Relaxed structures: TiAg2Cu3Al4

One point defect at a time was put into TiAg2Cu3Al4: Ag vacancy (13-fold site); Ag vacancy (11-fold site); B interstitial. The perfect cell has 30 atoms. Its lattice was held, and the atoms relaxed.

TiAg2Cu3Al4 (Cm), relaxed in PBEsol:
{"group": "Cm", "cell": {"a": 13.016, "b": 4.128, "c": 6.404, "beta": 119.33}, "sites": [["Ag", "2a", 0.237, 0.5, 0.7973], ["Ag", "2a", 0.4353, 0.5, 0.2729], ["Al", "2a", 0.1244, 0.5, 0.0642], ["Al", "2a", 0.1602, 0, 0.4298], ["Al", "2a", 0.3163, 0.5, 0.4969], ["Al", "2a", 0.387, 0, 0.9582], ["Cu", "2a", 0.1102, 0, 0.754], ["Cu", "2a", 0.271, 0, 0.1969], ["Cu", "2a", 0.4854, 0.5, 0.9264], ["Ti", "2a", 0.4732, 0, 0.6035]]}

A neutral Ag vacancy (13-fold site) in TiAg2Cu3Al4 (Cm), 30-atom cell, relaxed in PBEsol:
29
Lattice="-3.6731 0 5.2462 2.8193 -6.1916 5.8659 2.8193 6.1916 5.8659" pbc="T T T"
Cu -0.343 0 2.509
Ag 0.618 -2.008 3.789
Ag 0.618 2.008 3.789
Al 1.8 -4.208 4.725
Al 1.8 4.208 4.725
Al -1.271 0 4.77
Al 2.183 0 4.846
Cu 2.486 -2.089 6.154
Cu 2.486 2.089 6.154
Al -0.05 -2.019 6.324
Al -0.05 2.019 6.324
Cu -1.437 0 7.369
Ti 1.203 -4.119 7.586
Ti 1.236 0 7.644
Ti 1.203 4.119 7.586
Cu 2.609 -1.958 8.575
Cu 2.609 1.958 8.575
Ag -0.192 -2.062 8.946
Ag -0.192 2.062 8.946
Al 1.59 -2.028 10.801
Al 1.59 2.028 10.801
Cu 5.421 0 11.871
Al 2.911 0 11.987
Al 0.079 -4.138 12.16
Al 0.079 4.138 12.16
Al 0.204 0 12.627
Cu 1.385 -2.196 13.302
Cu 1.385 2.196 13.302
Ag 2.44 0 14.604

A neutral Ag vacancy (11-fold site) in TiAg2Cu3Al4 (Cm), 30-atom cell, relaxed in PBEsol:
29
Lattice="-3.6731 0 5.2462 2.8193 -6.1916 5.8659 2.8193 6.1916 5.8659" pbc="T T T"
Cu -0.268 0.085 2.552
Ag 0.714 -1.855 3.881
Ag 0.632 2.064 4.012
Al 1.781 -4.128 4.782
Al -1.168 -0.011 4.83
Cu 2.434 -1.987 6.051
Cu 2.278 2.064 6.214
Al -0.083 -2.08 6.315
Al -0.165 2.064 6.668
Cu -1.432 -0.042 7.284
Ti 1.227 -4.128 7.586
Ti 1.17 0.079 8.031
Ti 1.17 4.049 8.031
Cu 2.551 -2.149 8.418
Cu 2.76 2.064 8.616
Ag -0.206 -2.24 8.913
Ag 3.533 -0.209 9.747
Al -1.168 0.173 9.796
Al -1.168 3.954 9.796
Al 0.94 2.064 10.278
Al 1.651 -2.053 10.696
Cu 5.254 -0.077 11.917
Al 0.053 -4.128 12.181
Al 2.736 0.016 12.181
Al 0.01 0.026 12.274
Al 0.01 4.102 12.274
Cu 1.435 2.064 12.986
Cu 1.387 -2.022 13.149
Ag 2.613 0.176 14.779

A neutral B interstitial in TiAg2Cu3Al4 (Cm), 30-atom cell, relaxed in PBEsol:
31
Lattice="-3.6731 0 5.2462 2.8193 -6.1916 5.8659 2.8193 6.1916 5.8659" pbc="T T T"
Cu -0.237 -0.153 2.652
Ag 0.63 2.061 3.802
Ag 0.629 -2.249 3.958
Al 1.904 -0.018 4.818
Al 1.9 4.143 4.821
Al -1.112 -0.141 4.959
Cu 2.43 2.062 6.058
Cu 2.294 -2.087 6.174
Al -0.144 2.067 6.292
Al -0.142 -2.211 6.488
Cu -1.47 -0.04 7.445
Ti 1.127 0.02 7.573
Ti 1.128 4.109 7.573
Ti 1.157 -4.131 8.126
Cu 2.409 2.064 8.425
Cu 2.581 -1.915 8.517
Ag -0.304 2.065 8.874
Ag -0.196 -1.835 9.064
Ag 3.445 0.183 9.823
Al -1.214 -4.129 9.968
B 1.127 -4.12 10.387
Al 1.485 2.064 10.727
Al 1.712 -1.912 10.828
Cu 5.116 0.022 12.04
Al -0.023 -4.127 12.314
Al 0.007 -0.005 12.269
Al 0.008 4.131 12.268
Al 2.679 0.15 12.354
Cu 1.348 -2.025 13.314
Cu 1.328 2.063 13.307
Ag 2.617 -0.234 14.928
